Relaxed structures from a DFT study of interstitial Ti in Si (Fd-3m)

They can include metastable forms and reference structures, such as a clean host or a free molecule. Learned potentials proposed many of the starting structures, and made any amorphous part.

A periodic cell (Si54Ti, charge +4), relaxed in r2SCAN with forces of up to 0.14 eV/Å left:
55
Lattice="8.1665 -8.1665 0 8.1665 0 8.1665 0 -8.1665 8.1665" pbc="T T T"
Si 7.49 -6.144 1.997
Si 4.759 -3.409 2.048
Si 2.026 -0.673 1.999
Si 8.876 -10.212 3.393
Si 6.12 -7.461 3.393
Si 3.412 -4.755 3.413
Si 7.501 -8.834 4.698
Si 10.172 -6.166 4.848
Si 4.773 -6.112 4.752
Si 2.056 -3.395 4.752
Si 7.491 -3.381 4.765
Si 4.785 -0.683 4.771
Si 8.867 -12.911 6.103
Si 11.568 -10.208 6.109
Si 3.427 -7.464 6.109
Si 6.128 -4.762 6.104
Si 6.212 -10.126 6.176
Si 8.79 -7.544 6.177
Si 7.501 -0.666 7.428
Si 7.486 -11.614 7.486
Si 4.726 -8.846 7.487
Si 10.266 -8.829 7.486
Si 2.029 -6.137 7.463
Si 7.508 -6.063 7.482
Si 12.964 -6.142 7.487
Si 4.799 -3.369 7.461
Si 10.202 -3.363 7.487
Si 8.841 -15.658 8.81
Si 11.579 -12.917 8.76
Si 14.322 -10.178 8.802
Si 8.784 -10.13 8.772
Si 6.21 -7.543 8.771
Si 6.113 -12.918 8.863
Si 3.42 -10.214 8.867
Si 11.576 -7.462 8.862
Si 8.881 -4.756 8.857
Si 10.145 -11.491 10.149
Si 4.835 -6.194 10.142
Si 12.973 -8.834 10.163
Si 10.236 -6.1 10.211
Si 7.507 -3.359 10.157
Si 7.496 -8.837 10.272
Ti 11.595 -12.914 11.523
Si 14.353 -12.899 11.543
Si 11.571 -15.702 11.56
Si 8.803 -12.934 11.555
Si 6.113 -10.22 11.56
Si 11.591 -10.141 11.551
Si 8.879 -7.452 11.558
Si 10.214 -8.824 12.934
Si 7.5 -6.116 12.926
Si 12.989 -11.499 13.022
Si 14.303 -15.638 14.265
Si 8.863 -10.198 14.266
Si 11.583 -12.919 14.363

A periodic cell (Si54Ti, charge +2, net moment 2 μB), relaxed in r2SCAN:
55
Lattice="8.1665 -8.1665 0 8.1665 0 8.1665 0 -8.1665 8.1665" pbc="T T T"
Si 7.475 -6.129 2.041
Si 4.759 -3.413 2.041
Si 2.006 -0.713 2.016
Si 8.846 -10.209 3.431
Si 6.121 -7.484 3.405
Si 3.405 -4.768 3.404
Si 7.479 -8.841 4.756
Si 4.764 -6.125 4.755
Si 10.147 -6.105 4.767
Si 2.049 -3.409 4.755
Si 7.482 -3.408 4.768
Si 4.781 -0.745 4.765
Si 8.857 -12.916 6.138
Si 6.139 -10.199 6.14
Si 11.553 -10.219 6.141
Si 3.408 -7.481 6.12
Si 8.838 -7.503 6.14
Si 6.119 -4.77 6.121
Si 7.492 -11.564 7.483
Si 10.198 -8.857 7.485
Si 4.761 -8.839 7.472
Si 2.05 -6.127 7.471
Si 7.478 -6.123 7.471
Si 12.929 -6.124 7.498
Si 4.766 -3.41 7.472
Si 10.155 -3.349 7.565
Si 7.538 -0.731 7.564
Si 6.134 -12.92 8.843
Si 11.554 -12.915 8.836
Si 6.141 -7.502 8.836
Si 11.557 -7.499 8.841
Si 8.861 -15.619 8.857
Si 3.434 -10.193 8.859
Si 8.844 -10.211 8.853
Si 14.258 -10.221 8.858
Si 8.834 -4.798 8.857
Si 4.764 -6.125 10.137
Si 10.205 -11.566 10.198
Si 7.489 -8.852 10.199
Si 12.932 -8.837 10.208
Si 10.218 -6.124 10.207
Si 7.521 -3.37 10.178
Si 11.534 -15.694 11.507
Si 14.33 -12.891 11.508
Si 8.832 -12.91 11.552
Si 6.146 -10.225 11.552
Si 11.549 -10.196 11.554
Si 8.86 -7.507 11.553
Si 12.914 -11.511 12.934
Si 10.214 -8.842 12.933
Si 7.546 -6.143 12.934
Ti 12.929 -14.293 12.97
Si 14.391 -15.755 14.322
Si 11.469 -12.827 14.325
Si 8.847 -10.207 14.274

A periodic cell (Si54Ti), relaxed in r2SCAN:
55
Lattice="8.1665 -8.1665 0 8.1665 0 8.1665 0 -8.1665 8.1665" pbc="T T T"
Si 7.476 -6.106 2.04
Si 4.775 -3.412 2.039
Si 2.031 -0.678 2.058
Si 8.842 -10.211 3.425
Si 6.124 -7.483 3.401
Si 3.402 -4.768 3.399
Si 7.48 -8.843 4.765
Si 4.763 -6.125 4.758
Si 10.174 -6.062 4.774
Si 2.046 -3.408 4.764
Si 7.498 -3.397 4.765
Si 4.814 -0.745 4.759
Si 8.842 -12.936 6.122
Si 6.115 -10.212 6.126
Si 11.575 -10.212 6.127
Si 3.399 -7.487 6.125
Si 8.856 -7.482 6.118
Si 6.129 -4.764 6.123
Si 12.92 -6.113 7.407
Si 7.483 -11.572 7.467
Si 4.763 -8.846 7.477
Si 10.213 -8.847 7.466
Si 2.041 -6.121 7.476
Si 7.487 -6.131 7.473
Si 4.766 -3.406 7.478
Si 10.16 -3.352 7.582
Si 7.513 -0.712 7.577
Si 6.111 -12.936 8.818
Si 11.562 -12.921 8.836
Si 8.849 -10.21 8.831
Si 6.137 -7.5 8.834
Si 11.582 -7.479 8.817
Si 8.863 -15.621 8.878
Si 3.426 -10.182 8.884
Si 14.264 -10.23 8.883
Si 8.825 -4.794 8.877
Si 4.766 -6.128 10.113
Si 10.206 -11.562 10.184
Si 7.494 -8.858 10.181
Si 12.916 -8.838 10.209
Si 10.218 -6.142 10.203
Si 7.486 -3.409 10.22
Si 11.587 -15.672 11.532
Si 14.287 -12.935 11.54
Si 8.849 -12.902 11.562
Si 6.155 -10.222 11.556
Si 11.544 -10.204 11.565
Si 8.852 -7.518 11.557
Si 12.882 -11.525 12.937
Si 10.199 -8.854 12.932
Si 7.541 -6.181 12.931
Ti 12.926 -14.29 12.966
Si 14.408 -15.781 14.299
Si 11.442 -12.791 14.325
Si 8.839 -10.2 14.31

A periodic cell (Si54Ti, net moment 2 μB), relaxed in r2SCAN:
55
Lattice="8.1665 -8.1665 0 8.1665 0 8.1665 0 -8.1665 8.1665" pbc="T T T"
Si 7.483 -6.113 2.045
Si 4.776 -3.406 2.045
Si 2.018 -0.706 2.013
Si 8.844 -10.211 3.421
Si 6.123 -7.485 3.405
Si 3.404 -4.768 3.403
Si 10.17 -6.101 4.742
Si 4.786 -0.715 4.742
Si 7.482 -8.843 4.764
Si 4.764 -6.125 4.764
Si 2.047 -3.406 4.763
Si 7.49 -3.397 4.759
Si 8.848 -12.934 6.128
Si 6.121 -10.21 6.128
Si 11.573 -10.207 6.128
Si 3.398 -7.49 6.125
Si 8.848 -7.483 6.129
Si 6.128 -4.761 6.126
Si 7.485 -11.571 7.472
Si 4.765 -8.843 7.48
Si 10.209 -8.846 7.475
Si 2.046 -6.124 7.48
Si 7.482 -6.125 7.481
Si 12.928 -6.125 7.507
Si 4.763 -3.406 7.481
Si 10.178 -3.375 7.53
Si 7.513 -0.712 7.532
Si 6.13 -12.925 8.844
Si 8.846 -10.21 8.836
Si 11.562 -7.494 8.847
Si 8.848 -15.629 8.859
Si 11.56 -12.922 8.852
Si 3.428 -10.208 8.858
Si 14.266 -10.211 8.862
Si 6.133 -7.496 8.852
Si 8.844 -4.788 8.86
Si 10.201 -11.56 10.19
Si 7.495 -8.854 10.19
Si 12.918 -8.844 10.212
Si 4.76 -6.129 10.164
Si 10.21 -6.138 10.211
Si 7.503 -3.386 10.183
Si 11.517 -15.701 11.528
Si 14.336 -12.89 11.535
Si 8.844 -12.904 11.567
Si 6.15 -10.209 11.566
Si 11.544 -10.207 11.568
Si 8.85 -7.513 11.567
Ti 12.934 -14.289 12.927
Si 12.906 -11.525 12.908
Si 10.202 -8.854 12.926
Si 7.533 -6.154 12.909
Si 14.366 -15.721 14.344
Si 11.504 -12.855 14.344
Si 8.846 -10.209 14.293

A periodic cell (Si54Ti, charge -2), relaxed in r2SCAN:
55
Lattice="8.1665 -8.1665 0 8.1665 0 8.1665 0 -8.1665 8.1665" pbc="T T T"
Si 7.488 -6.11 2.041
Si 4.779 -3.4 2.044
Si 2.036 -0.688 2.041
Si 8.842 -10.214 3.421
Si 6.128 -7.488 3.406
Si 3.399 -4.761 3.406
Si 10.191 -6.091 4.734
Si 7.488 -3.4 4.745
Si 4.793 -0.692 4.736
Si 7.487 -8.85 4.779
Si 4.764 -6.125 4.766
Si 2.039 -3.402 4.779
Si 8.829 -12.945 6.132
Si 6.11 -10.229 6.129
Si 11.585 -10.186 6.124
Si 3.397 -7.494 6.128
Si 8.867 -7.469 6.124
Si 6.13 -4.759 6.128
Si 7.485 -11.57 7.487
Si 4.77 -8.853 7.481
Si 10.217 -8.836 7.482
Si 2.038 -6.121 7.481
Si 7.488 -6.134 7.48
Si 12.944 -6.114 7.506
Si 4.755 -3.402 7.479
Si 10.183 -3.387 7.508
Si 7.501 -0.71 7.506
Si 6.123 -12.93 8.846
Si 11.564 -12.931 8.847
Si 8.851 -10.204 8.842
Si 6.125 -7.492 8.847
Si 11.579 -7.477 8.842
Si 8.848 -15.644 8.859
Si 3.415 -10.208 8.86
Si 14.271 -10.217 8.863
Si 8.838 -4.782 8.864
Si 4.763 -6.126 10.146
Si 10.206 -11.563 10.187
Si 7.492 -8.851 10.188
Si 12.916 -8.847 10.209
Si 10.206 -6.14 10.21
Si 7.48 -3.407 10.21
Si 11.543 -15.671 11.509
Si 14.306 -12.927 11.522
Si 8.855 -12.917 11.568
Si 6.136 -10.196 11.572
Si 11.56 -10.219 11.574
Si 8.838 -7.5 11.575
Ti 12.93 -14.292 12.918
Si 12.907 -11.552 12.913
Si 10.206 -8.853 12.916
Si 7.509 -6.15 12.915
Si 8.845 -10.213 14.276
Si 14.341 -15.698 14.362
Si 11.52 -12.879 14.358

A periodic cell (Si54Ti, charge -2, net moment 2 μB), relaxed in r2SCAN:
55
Lattice="8.1665 -8.1665 0 8.1665 0 8.1665 0 -8.1665 8.1665" pbc="T T T"
Si 7.484 -6.116 2.028
Si 4.767 -3.404 2.028
Si 2.03 -0.685 2.026
Si 8.844 -10.21 3.416
Si 6.127 -7.486 3.403
Si 3.4 -4.764 3.402
Si 7.493 -3.401 4.747
Si 7.483 -8.848 4.764
Si 4.762 -6.126 4.754
Si 10.187 -6.095 4.763
Si 2.041 -3.406 4.763
Si 4.788 -0.719 4.756
Si 8.836 -12.935 6.129
Si 6.117 -10.213 6.135
Si 11.575 -10.206 6.13
Si 3.396 -7.49 6.128
Si 8.857 -7.484 6.125
Si 6.13 -4.762 6.125
Si 7.478 -11.575 7.48
Si 4.762 -8.847 7.482
Si 10.218 -8.841 7.48
Si 2.044 -6.12 7.482
Si 7.484 -6.133 7.481
Si 12.933 -6.118 7.455
Si 4.764 -3.405 7.482
Si 10.174 -3.373 7.513
Si 7.514 -0.71 7.512
Si 6.107 -12.94 8.84
Si 8.848 -10.209 8.845
Si 11.589 -7.473 8.839
Si 8.849 -15.636 8.862
Si 11.571 -12.929 8.854
Si 3.41 -10.205 8.864
Si 14.282 -10.215 8.864
Si 6.121 -7.494 8.852
Si 8.839 -4.78 8.862
Si 10.208 -11.564 10.195
Si 7.488 -8.855 10.194
Si 12.927 -8.844 10.197
Si 4.766 -6.126 10.154
Si 10.209 -6.133 10.197
Si 7.491 -3.403 10.193
Si 11.547 -15.695 11.535
Si 14.312 -12.896 11.546
Si 8.854 -12.924 11.57
Si 6.129 -10.211 11.568
Si 11.565 -10.209 11.572
Si 8.839 -7.496 11.571
Ti 12.931 -14.29 12.919
Si 12.912 -11.532 12.931
Si 10.202 -8.85 12.915
Si 7.514 -6.151 12.932
Si 8.845 -10.208 14.29
Si 14.351 -15.729 14.359
Si 11.508 -12.848 14.363

A periodic cell (Si54Ti, charge -1, net moment 1 μB), relaxed in r2SCAN:
55
Lattice="8.1665 -8.1665 0 8.1665 0 8.1665 0 -8.1665 8.1665" pbc="T T T"
Si 7.484 -6.107 2.044
Si 4.776 -3.404 2.043
Si 2.032 -0.685 2.041
Si 8.843 -10.212 3.423
Si 6.125 -7.485 3.404
Si 3.401 -4.766 3.403
Si 4.8 -0.717 4.748
Si 7.483 -8.846 4.772
Si 4.763 -6.125 4.764
Si 10.184 -6.082 4.756
Si 2.043 -3.406 4.771
Si 7.494 -3.398 4.753
Si 8.834 -12.941 6.125
Si 6.111 -10.218 6.129
Si 11.58 -10.2 6.125
Si 3.395 -7.491 6.127
Si 8.861 -7.477 6.122
Si 6.132 -4.759 6.126
Si 7.482 -11.572 7.476
Si 4.766 -8.847 7.48
Si 10.216 -8.843 7.475
Si 2.041 -6.118 7.48
Si 7.486 -6.134 7.477
Si 12.932 -6.117 7.466
Si 4.76 -3.404 7.479
Si 10.176 -3.374 7.534
Si 7.509 -0.709 7.534
Si 6.117 -12.932 8.838
Si 11.564 -12.923 8.845
Si 8.849 -10.208 8.837
Si 6.13 -7.497 8.844
Si 11.58 -7.481 8.837
Si 8.854 -15.63 8.866
Si 3.419 -10.198 8.867
Si 14.271 -10.221 8.869
Si 8.835 -4.788 8.865
Si 4.765 -6.127 10.13
Si 10.206 -11.561 10.188
Si 7.492 -8.855 10.186
Si 12.918 -8.846 10.21
Si 10.209 -6.141 10.208
Si 7.488 -3.407 10.207
Si 11.561 -15.677 11.52
Si 14.297 -12.917 11.529
Si 8.855 -12.91 11.568
Si 6.144 -10.207 11.566
Si 11.553 -10.212 11.571
Si 8.84 -7.508 11.568
Ti 12.931 -14.291 12.926
Si 12.9 -11.536 12.923
Si 10.2 -8.853 12.921
Si 7.517 -6.164 12.923
Si 14.362 -15.735 14.34
Si 11.496 -12.846 14.347
Si 8.843 -10.207 14.293

A periodic cell (Si54Ti, charge -1, net moment 3 μB), relaxed in r2SCAN:
55
Lattice="8.1665 -8.1665 0 8.1665 0 8.1665 0 -8.1665 8.1665" pbc="T T T"
Si 7.483 -6.121 2.029
Si 4.769 -3.405 2.03
Si 2.021 -0.703 1.995
Si 8.846 -10.21 3.404
Si 6.127 -7.489 3.4
Si 3.4 -4.763 3.399
Si 7.485 -8.846 4.759
Si 4.762 -6.127 4.754
Si 10.172 -6.114 4.752
Si 2.044 -3.405 4.759
Si 7.489 -3.401 4.755
Si 4.775 -0.711 4.754
Si 8.847 -12.93 6.132
Si 6.126 -10.207 6.134
Si 11.57 -10.209 6.134
Si 3.399 -7.49 6.127
Si 8.845 -7.486 6.135
Si 6.125 -4.764 6.126
Si 7.483 -11.572 7.479
Si 4.764 -8.839 7.485
Si 10.209 -8.846 7.482
Si 2.05 -6.124 7.484
Si 7.478 -6.125 7.486
Si 12.933 -6.126 7.478
Si 4.764 -3.411 7.486
Si 10.179 -3.378 7.504
Si 7.516 -0.713 7.505
Si 8.841 -15.637 8.848
Si 6.118 -12.936 8.838
Si 3.419 -10.217 8.847
Si 8.844 -10.21 8.849
Si 11.575 -7.481 8.839
Si 11.569 -12.933 8.866
Si 14.276 -10.206 8.852
Si 6.123 -7.486 8.866
Si 8.849 -4.779 8.852
Si 10.205 -11.565 10.199
Si 7.489 -8.85 10.2
Si 12.924 -8.844 10.196
Si 4.761 -6.13 10.199
Si 10.21 -6.133 10.196
Si 7.502 -3.386 10.168
Si 11.496 -15.72 11.552
Si 8.844 -12.919 11.569
Si 14.353 -12.867 11.557
Si 6.136 -10.211 11.572
Si 11.556 -10.204 11.569
Si 8.85 -7.499 11.571
Ti 12.934 -14.288 12.922
Si 12.916 -11.522 12.917
Si 10.204 -8.851 12.921
Si 7.527 -6.143 12.919
Si 8.848 -10.212 14.288
Si 14.364 -15.718 14.369
Si 11.509 -12.855 14.362

A periodic cell (Si54Ti, charge +1, net moment 3 μB), relaxed in r2SCAN:
55
Lattice="8.1665 -8.1665 0 8.1665 0 8.1665 0 -8.1665 8.1665" pbc="T T T"
Si 7.482 -6.124 2.045
Si 4.766 -3.406 2.045
Si 2.006 -0.717 2.001
Si 8.846 -10.209 3.426
Si 6.124 -7.486 3.407
Si 3.403 -4.764 3.406
Si 7.481 -8.845 4.763
Si 4.764 -6.125 4.757
Si 10.162 -6.12 4.755
Si 2.045 -3.407 4.762
Si 7.482 -3.406 4.759
Si 4.768 -0.724 4.755
Si 8.851 -12.923 6.139
Si 6.133 -10.206 6.139
Si 11.56 -10.213 6.139
Si 3.405 -7.484 6.122
Si 8.841 -7.495 6.139
Si 6.122 -4.766 6.122
Si 7.49 -11.566 7.488
Si 4.763 -8.843 7.476
Si 10.205 -8.85 7.486
Si 2.047 -6.126 7.476
Si 7.479 -6.124 7.477
Si 12.932 -6.124 7.538
Si 4.764 -3.409 7.477
Si 10.171 -3.365 7.522
Si 7.522 -0.72 7.522
Si 8.847 -15.63 8.849
Si 11.558 -12.921 8.842
Si 3.426 -10.208 8.849
Si 14.267 -10.211 8.85
Si 6.134 -7.498 8.842
Si 8.845 -4.788 8.849
Si 6.137 -12.918 8.858
Si 8.847 -10.208 8.851
Si 11.556 -7.499 8.859
Si 10.204 -11.567 10.199
Si 7.488 -8.851 10.199
Si 12.929 -8.844 10.212
Si 4.764 -6.125 10.157
Si 10.211 -6.126 10.212
Si 7.521 -3.368 10.168
Si 11.512 -15.707 11.504
Si 14.347 -12.877 11.505
Si 8.841 -12.917 11.561
Si 6.137 -10.212 11.562
Si 11.555 -10.205 11.562
Si 8.852 -7.502 11.562
Ti 12.931 -14.291 12.926
Si 12.926 -11.526 12.922
Si 10.213 -8.844 12.926
Si 7.531 -6.13 12.922
Si 8.846 -10.209 14.271
Si 14.351 -15.71 14.354
Si 11.511 -12.871 14.354

A periodic cell (Si54Ti, charge +3, net moment 1 μB), relaxed in r2SCAN:
55
Lattice="8.1665 -8.1665 0 8.1665 0 8.1665 0 -8.1665 8.1665" pbc="T T T"
Si 7.476 -6.137 2.044
Si 4.752 -3.412 2.044
Si 1.981 -0.739 1.994
Si 8.842 -10.213 3.44
Si 6.122 -7.484 3.407
Si 3.405 -4.767 3.407
Si 7.478 -8.839 4.757
Si 4.763 -6.126 4.751
Si 10.156 -6.128 4.775
Si 2.051 -3.411 4.756
Si 7.472 -3.417 4.764
Si 4.76 -0.733 4.774
Si 3.411 -7.478 6.116
Si 6.115 -4.774 6.116
Si 8.858 -12.908 6.153
Si 6.147 -10.197 6.154
Si 11.546 -10.216 6.154
Si 8.84 -7.51 6.153
Si 7.495 -11.561 7.498
Si 10.194 -8.861 7.503
Si 4.76 -8.834 7.468
Si 2.056 -6.128 7.467
Si 7.474 -6.12 7.468
Si 12.926 -6.13 7.534
Si 4.77 -3.414 7.468
Si 10.14 -3.343 7.55
Si 7.547 -0.749 7.551
Si 8.856 -15.614 8.842
Si 11.55 -12.91 8.831
Si 3.44 -10.2 8.843
Si 14.257 -10.222 8.85
Si 6.145 -7.507 8.831
Si 8.835 -4.8 8.849
Si 6.139 -12.915 8.856
Si 8.844 -10.213 8.87
Si 11.55 -7.507 8.857
Si 4.763 -6.127 10.12
Si 10.209 -11.568 10.206
Si 7.487 -8.848 10.206
Si 12.942 -8.839 10.21
Si 10.218 -6.115 10.21
Si 7.531 -3.361 10.172
Si 11.531 -15.695 11.46
Si 14.324 -12.893 11.499
Si 11.555 -10.194 11.549
Si 8.859 -7.499 11.549
Si 8.839 -12.92 11.552
Si 6.136 -10.218 11.552
Si 12.927 -11.498 12.937
Si 10.222 -8.832 12.927
Si 7.554 -6.129 12.939
Ti 12.919 -14.302 12.971
Si 8.848 -10.207 14.24
Si 14.387 -15.726 14.339
Si 11.502 -12.829 14.338

A periodic cell (Si128Ti, charge -1, net moment 1 μB), relaxed in r2SCAN:
129
Lattice="10.8887 -10.8887 0 10.8887 0 10.8887 0 -10.8887 10.8887" pbc="T T T"
Si 10.203 -8.833 2.042
Si 7.497 -6.128 2.044
Si 4.764 -3.395 2.05
Si 2.047 -0.679 2.049
Si 11.566 -12.928 3.413
Si 8.844 -10.204 3.4
Si 6.128 -7.49 3.4
Si 3.405 -4.766 3.413
Si 10.203 -11.563 4.767
Si 7.486 -8.847 4.766
Si 12.933 -8.832 4.767
Si 4.77 -6.13 4.766
Si 10.214 -6.118 4.767
Si 2.041 -3.403 4.773
Si 7.499 -3.401 4.766
Si 4.744 -0.699 4.752
Si 11.572 -15.648 6.145
Si 8.843 -12.935 6.128
Si 14.286 -12.936 6.146
Si 6.122 -10.21 6.128
Si 11.575 -10.204 6.126
Si 3.397 -7.49 6.126
Si 8.85 -7.484 6.127
Si 6.129 -4.76 6.127
Si 10.2 -14.293 7.495
Si 7.485 -11.57 7.487
Si 12.931 -11.562 7.494
Si 4.762 -8.848 7.486
Si 10.21 -8.846 7.486
Si 15.621 -8.814 7.483
Si 2.04 -6.132 7.493
Si 7.487 -6.125 7.486
Si 12.933 -6.122 7.478
Si 4.771 -3.403 7.495
Si 10.212 -3.401 7.477
Si 7.515 -0.721 7.481
Si 6.124 -12.935 8.847
Si 3.396 -10.209 8.848
Si 14.303 -10.201 8.849
Si 11.576 -7.486 8.846
Si 8.849 -4.759 8.846
Si 11.56 -18.382 8.851
Si 8.838 -15.659 8.854
Si 14.294 -15.657 8.851
Si 11.565 -12.928 8.851
Si 17.022 -12.923 8.852
Si 8.847 -10.208 8.851
Si 6.125 -7.487 8.85
Si 10.208 -17.013 10.201
Si 7.49 -14.291 10.208
Si 12.93 -14.292 10.205
Si 4.765 -11.567 10.204
Si 10.207 -11.569 10.213
Si 15.655 -11.569 10.201
Si 12.933 -8.853 10.205
Si 2.039 -8.842 10.206
Si 7.486 -8.847 10.21
Si 18.375 -8.842 10.193
Si 4.764 -6.126 10.213
Si 10.208 -6.126 10.203
Si 7.482 -3.403 10.206
Si 12.93 -3.401 10.209
Si 15.617 -6.09 10.255
Si 10.24 -0.714 10.254
Si 11.576 -21.083 11.588
Si 8.843 -18.373 11.554
Si 14.29 -18.378 11.573
Si 11.566 -15.655 11.568
Si 17.017 -15.653 11.573
Si 6.137 -15.643 11.589
Si 3.406 -12.926 11.572
Si 8.842 -12.932 11.575
Si 14.294 -12.929 11.567
Si 19.722 -12.941 11.588
Si 6.125 -10.208 11.575
Si 11.569 -10.207 11.572
Si 17.02 -10.207 11.554
Si 8.848 -7.486 11.575
Si 14.283 -7.501 11.588
Si 11.566 -4.768 11.572
Si 12.93 -17.012 12.928
Si 10.21 -14.293 12.928
Si 15.652 -14.291 12.928
Si 7.49 -11.568 12.932
Si 12.931 -11.571 12.928
Si 18.365 -11.566 12.933
Si 10.206 -8.853 12.932
Si 15.658 -8.859 12.931
Si 4.766 -8.842 12.932
Si 7.482 -6.127 12.932
Si 12.925 -6.126 12.938
Si 10.207 -3.409 12.938
Si 14.29 -21.082 14.298
Si 11.567 -18.368 14.296
Si 17.007 -18.367 14.29
Si 8.851 -15.654 14.296
Si 19.722 -15.652 14.298
Si 14.289 -15.65 14.292
Si 6.138 -12.93 14.3
Si 11.572 -12.935 14.292
Si 17.009 -12.93 14.297
Si 8.853 -10.218 14.29
Si 14.293 -10.214 14.296
Si 11.569 -7.5 14.297
Si 15.649 -17.007 15.636
Si 12.931 -14.292 15.65
Si 10.214 -11.575 15.635
Si 7.486 -8.848 15.585
Si 10.225 -6.109 15.64
Si 18.363 -14.293 15.657
Si 15.646 -11.576 15.657
Si 12.928 -8.859 15.655
Si 16.988 -21.133 16.963
Si 14.297 -18.354 17.009
Si 19.761 -18.344 16.968
Si 16.995 -15.654 17.011
Si 11.574 -15.649 17.023
Si 8.866 -12.93 17.007
Si 14.286 -12.935 17.025
Si 11.566 -10.229 17.009
Ti 18.375 -19.736 18.376
Si 18.349 -16.975 18.374
Si 15.649 -14.292 18.367
Si 12.928 -11.572 18.368
Si 10.247 -8.875 18.372
Si 14.286 -15.646 19.732
Si 11.572 -12.935 19.732
Si 19.815 -21.179 19.781
Si 16.935 -18.29 19.786

A periodic cell (Si128Ti, charge +2, net moment 2 μB), relaxed in r2SCAN:
129
Lattice="10.8887 -10.8887 0 10.8887 0 10.8887 0 -10.8887 10.8887" pbc="T T T"
Si 10.203 -8.85 2.046
Si 7.485 -6.132 2.045
Si 4.757 -3.393 2.048
Si 2.047 -0.686 2.044
Si 11.568 -12.929 3.401
Si 8.845 -10.207 3.406
Si 6.127 -7.488 3.407
Si 3.406 -4.766 3.403
Si 4.713 -0.725 4.722
Si 10.209 -11.569 4.76
Si 7.486 -8.848 4.766
Si 12.917 -8.847 4.759
Si 4.765 -6.126 4.762
Si 10.207 -6.126 4.763
Si 2.042 -3.403 4.755
Si 7.487 -3.418 4.758
Si 11.584 -15.639 6.141
Si 8.844 -12.922 6.123
Si 14.278 -12.945 6.141
Si 6.124 -10.209 6.122
Si 11.561 -10.204 6.123
Si 3.411 -7.49 6.123
Si 8.847 -7.485 6.122
Si 6.129 -4.772 6.122
Si 10.208 -14.278 7.48
Si 7.486 -11.563 7.484
Si 12.917 -11.569 7.48
Si 4.77 -8.847 7.484
Si 10.202 -8.847 7.484
Si 15.604 -8.83 7.496
Si 2.057 -6.125 7.48
Si 7.486 -6.131 7.484
Si 12.921 -6.125 7.486
Si 4.764 -3.418 7.48
Si 10.211 -3.413 7.486
Si 7.496 -0.751 7.491
Si 6.126 -12.923 8.841
Si 3.409 -10.208 8.841
Si 8.848 -10.21 8.846
Si 6.124 -7.484 8.846
Si 11.562 -7.487 8.841
Si 8.847 -4.77 8.841
Si 11.589 -18.358 8.858
Si 14.291 -15.653 8.851
Si 8.862 -15.641 8.853
Si 16.997 -12.952 8.858
Si 11.57 -12.93 8.851
Si 14.279 -10.223 8.854
Si 10.213 -17.011 10.205
Si 7.485 -14.28 10.202
Si 12.93 -14.292 10.207
Si 4.765 -11.568 10.205
Si 10.208 -11.569 10.205
Si 15.65 -11.574 10.204
Si 2.055 -8.85 10.205
Si 7.486 -8.847 10.2
Si 12.919 -8.846 10.202
Si 18.368 -8.841 10.217
Si 4.765 -6.125 10.205
Si 10.207 -6.126 10.205
Si 7.489 -3.416 10.205
Si 12.927 -3.399 10.214
Si 15.581 -6.053 10.294
Si 10.261 -0.733 10.281
Si 11.589 -21.078 11.586
Si 8.856 -18.368 11.562
Si 14.29 -18.366 11.566
Si 11.57 -15.651 11.565
Si 17.006 -15.651 11.566
Si 6.147 -15.629 11.59
Si 19.717 -12.95 11.587
Si 3.406 -12.927 11.564
Si 8.855 -12.933 11.565
Si 14.289 -12.932 11.564
Si 6.127 -10.206 11.56
Si 11.572 -10.216 11.565
Si 17.006 -10.218 11.562
Si 8.845 -7.489 11.56
Si 14.268 -7.508 11.591
Si 11.566 -4.767 11.564
Si 12.928 -17.011 12.926
Si 10.211 -14.295 12.926
Si 15.649 -14.289 12.926
Si 7.486 -11.571 12.915
Si 12.933 -11.573 12.926
Si 18.377 -11.565 12.935
Si 4.762 -8.848 12.914
Si 10.21 -8.847 12.915
Si 15.66 -8.846 12.934
Si 7.487 -6.124 12.915
Si 12.921 -6.119 12.937
Si 10.214 -3.408 12.933
Si 14.282 -21.078 14.279
Si 11.565 -18.367 14.285
Si 16.994 -18.355 14.268
Si 8.855 -15.658 14.283
Si 14.287 -15.648 14.283
Si 19.717 -15.642 14.279
Si 6.144 -12.936 14.284
Si 11.574 -12.936 14.282
Si 17.005 -12.927 14.284
Si 8.867 -10.228 14.271
Si 14.297 -10.217 14.283
Si 11.575 -7.506 14.285
Si 15.645 -17.007 15.643
Si 12.93 -14.292 15.649
Si 18.375 -14.278 15.648
Si 10.217 -11.579 15.643
Si 7.485 -8.847 15.576
Si 12.946 -8.849 15.646
Si 10.253 -6.074 15.61
Si 15.654 -11.568 15.651
Si 16.973 -21.155 16.943
Si 19.793 -18.334 16.943
Si 14.278 -18.36 16.995
Si 11.57 -15.653 17.005
Si 16.998 -15.639 16.994
Si 8.866 -12.95 16.992
Si 14.292 -12.932 17.004
Si 11.589 -10.227 16.991
Ti 18.371 -19.733 18.4
Si 18.358 -16.964 18.383
Si 15.653 -14.282 18.374
Si 12.941 -11.572 18.374
Si 10.278 -8.858 18.378
Si 14.276 -15.637 19.718
Si 11.577 -12.938 19.72
Si 19.833 -21.193 19.763
Si 16.907 -18.267 19.793
